Relaxed structures: Cd3Hg2Se5

In Cd3Hg2Se5, one Cd atom in 9 (site 2 of 2) was replaced by Mg, Ag or In. All runs used one cell of 30 atoms, in which the atoms and the lattice relaxed.

Cd3Hg2Se5 (Cm), relaxed in r2SCAN:
{"group": "Cm", "cell": {"a": 7.531, "b": 21.761, "c": 4.355, "beta": 125.32}, "sites": [["Cd", "2a", 0.4997, 0, 0.9995], ["Cd", "4b", 0.4994, 0.2001, 0.9993], ["Hg", "4b", 0.0004, 0.1003, 0.0006], ["Se", "2a", 0.2525, 0, 0.2524], ["Se", "4b", 0.2469, 0.3999, 0.247], ["Se", "4b", 0.2522, 0.2008, 0.2521]]}

Cd3Hg2Se5 (Cm), relaxed in PBEsol:
{"group": "Cm", "cell": {"a": 7.472, "b": 21.579, "c": 4.317, "beta": 125.27}, "sites": [["Cd", "2a", 0.0004, 0.5, 0.0006], ["Cd", "4b", 0.0002, 0.2998, 0.0003], ["Hg", "4b", 0.4998, 0.3997, 0.9996], ["Se", "2a", 0.248, 0.5, 0.7481], ["Se", "4b", 0.2478, 0.2993, 0.7479], ["Se", "4b", 0.2529, 0.1001, 0.7528]]}

Mg substituting for Cd (site 2 of 2) in Cd3Hg2Se5 (Cm), 1 in 9, relaxed in r2SCAN:
30
Lattice="-4.3483 0 -6.1278 -8.6951 0 6.1267 2.1742 10.8631 3.0639" pbc="T T T"
Se -4.3 0 -4.537
Cd -6.514 0 -3.07
Mg -2.176 0 -3.063
Cd -2.177 4.333 -3.061
Hg -2.179 8.7 -3.059
Se -2.163 2.12 -1.587
Se -6.532 2.171 -1.543
Se -6.519 6.508 -1.532
Se -2.178 6.501 -1.525
Hg -8.703 2.166 0.021
Hg -4.332 2.172 -0.019
Hg -0.005 2.163 0.005
Cd -8.691 6.519 -0.008
Cd -4.351 6.521 -0.003
Cd -0.002 6.531 0.003
Se -4.346 0 1.546
Se -8.696 4.365 1.546
Se -4.345 4.355 1.532
Se -0.003 4.362 1.539
Se -8.695 8.692 1.513
Se -4.358 8.692 1.521
Se 0.011 8.743 1.477
Se -8.748 0 1.593
Hg -2.158 8.691 3.045
Cd -6.53 0 3.053
Cd -6.517 4.345 3.056
Cd -2.177 4.343 3.061
Hg -6.529 8.698 3.084
Se -6.52 2.171 4.577
Se -6.522 6.498 4.609

Mg substituting for Cd (site 2 of 2) in Cd3Hg2Se5 (Cm), 1 in 9, relaxed in PBEsol:
30
Lattice="-4.3122 0 -6.0869 -8.623 0 6.0859 2.1561 10.7776 3.0435" pbc="T T T"
Se -4.279 0 -4.518
Cd -6.464 0 -3.048
Mg -2.158 0 -3.043
Cd -2.158 4.305 -3.04
Hg -2.159 8.63 -3.041
Se -2.147 2.119 -1.567
Se -6.476 2.155 -1.533
Se -6.466 6.458 -1.52
Se -2.159 6.454 -1.513
Hg -0.003 2.148 0.003
Hg -8.629 2.152 0.016
Hg -4.3 2.156 -0.017
Cd -8.619 6.465 -0.005
Cd -4.315 6.467 -0.002
Cd -0.002 6.472 0.004
Se -4.31 0 1.533
Se -8.623 4.329 1.536
Se -4.31 4.319 1.524
Se -0.003 4.323 1.53
Se -8.622 8.623 1.503
Se -4.32 8.623 1.51
Se 0.009 8.659 1.477
Se -8.662 0 1.57
Cd -6.473 0 3.034
Cd -6.463 4.312 3.038
Cd -2.159 4.311 3.041
Hg -2.144 8.622 3.027
Hg -6.473 8.626 3.06
Se -6.466 2.155 4.547
Se -6.467 6.449 4.579

Ag substituting for Cd (site 2 of 2) in Cd3Hg2Se5 (Cm), 1 in 9, relaxed in r2SCAN:
30
Lattice="-4.3353 0 -6.1452 -8.6673 0 6.1429 2.1677 10.851 3.0726" pbc="T T T"
Se -4.309 0 -4.585
Cd -6.491 0 -3.091
Ag -2.185 0 -3.084
Cd -2.158 4.341 -3.059
Hg -2.225 8.712 -3.071
Se -2.167 2.143 -1.594
Se -6.491 2.167 -1.554
Se -6.503 6.497 -1.519
Se -2.158 6.508 -1.526
Hg -8.66 2.124 0.017
Hg -0.057 2.139 0.002
Hg -4.289 2.183 -0.017
Cd -8.68 6.516 0.003
Cd -4.328 6.506 0.001
Cd 0.009 6.511 0.014
Se -4.337 0 1.539
Se -8.67 4.347 1.535
Se 0.009 4.343 1.546
Se -8.677 8.682 1.532
Se -4.323 8.684 1.518
Se 0 8.708 1.479
Se -8.693 0 1.581
Se -4.335 4.354 1.554
Cd -6.51 0 3.073
Cd -6.512 4.335 3.076
Cd -2.16 4.345 3.074
Hg -6.493 8.727 3.09
Hg -2.122 8.668 3.055
Se -6.509 2.169 4.605
Se -6.502 6.504 4.608

Ag substituting for Cd (site 2 of 2) in Cd3Hg2Se5 (Cm), 1 in 9, relaxed in PBEsol:
30
Lattice="-4.3031 0 -6.096 -8.5891 0 6.0839 2.1516 10.7578 3.048" pbc="T T T"
Se -4.259 0 -4.544
Cd -6.435 0 -3.078
Ag -2.165 0 -3.063
Cd -2.145 4.298 -3.027
Hg -2.206 8.633 -3.047
Se -2.148 2.106 -1.588
Se -6.437 2.145 -1.545
Se -6.447 6.444 -1.512
Se -2.14 6.454 -1.513
Hg -8.589 2.111 0.008
Hg -0.055 2.124 0.001
Hg -4.257 2.164 -0.022
Cd -8.607 6.46 -0.002
Cd -4.293 6.452 0
Cd 0.007 6.46 0.021
Se -4.298 0 1.519
Se -8.596 4.308 1.517
Se -4.295 4.314 1.536
Se 0.012 4.304 1.535
Se -8.601 8.61 1.513
Se -4.285 8.613 1.503
Se 0.004 8.651 1.46
Se -8.631 0 1.565
Cd -6.457 0 3.036
Cd -6.456 4.297 3.046
Cd -2.141 4.306 3.048
Hg -2.105 8.594 3.026
Hg -6.437 8.647 3.056
Se -6.45 2.148 4.561
Se -6.444 6.45 4.565

In substituting for Cd (site 2 of 2) in Cd3Hg2Se5 (Cm), 1 in 9, relaxed in r2SCAN:
30
Lattice="-4.3638 0 -6.1739 -8.7421 0 6.1842 2.1819 10.9187 3.0869" pbc="T T T"
Se -4.334 0 -4.608
Cd -6.552 0 -3.069
Se -2.181 2.147 -1.558
Se -6.555 2.181 -1.562
Se -6.549 6.523 -1.525
Se -2.195 6.501 -1.519
Hg -4.416 2.194 0.04
Hg -8.743 2.252 -0.016
Cd -8.73 6.542 -0.004
Cd -4.379 6.554 0.008
Se -8.733 8.736 1.503
Se -4.373 8.738 1.525
Se 0.001 8.771 1.529
Se -8.777 0 1.551
Se -4.365 0 1.569
Se -8.742 4.398 1.576
Se -4.367 4.395 1.561
Se -0.013 4.418 1.568
In -10.915 0 3.098
Cd -6.56 0 3.08
Cd -10.927 4.352 3.083
Cd -6.548 4.377 3.083
Cd -2.197 4.365 3.095
Hg -10.856 8.668 3.106
Hg -6.561 8.667 3.071
Hg -2.235 8.725 3.127
Se -6.552 2.183 4.589
Se -6.56 6.521 4.663
Hg -8.675 2.251 6.193
Cd -8.745 6.567 6.17

In substituting for Cd (site 2 of 2) in Cd3Hg2Se5 (Cm), 1 in 9, relaxed in PBEsol:
30
Lattice="-4.3273 0 -6.1241 -8.6685 0 6.1339 2.1637 10.8253 3.0621" pbc="T T T"
Se -4.313 0 -4.577
Cd -6.503 0 -3.039
Se -2.162 2.146 -1.536
Se -6.502 2.165 -1.545
Se -6.494 6.473 -1.516
Se -2.177 6.453 -1.51
Hg -8.671 2.226 -0.011
Hg -4.374 2.172 0.033
Cd -8.656 6.485 -0.005
Cd -4.342 6.496 0.008
Se -8.687 0 1.531
Se -4.33 4.353 1.546
Se -8.659 8.658 1.494
Se -4.338 8.66 1.517
Se 0.001 8.679 1.526
Se -4.329 0 1.554
Se -8.666 4.358 1.561
Se -0.014 4.373 1.552
In -10.823 0 3.074
Cd -6.501 0 3.061
Cd -10.836 4.323 3.054
Cd -6.492 4.341 3.057
Cd -2.178 4.33 3.07
Hg -10.77 8.603 3.079
Hg -6.508 8.599 3.051
Hg -2.21 8.653 3.095
Se -6.495 2.167 4.556
Se -6.503 6.468 4.623
Hg -8.606 2.222 6.141
Cd -8.672 6.502 6.116
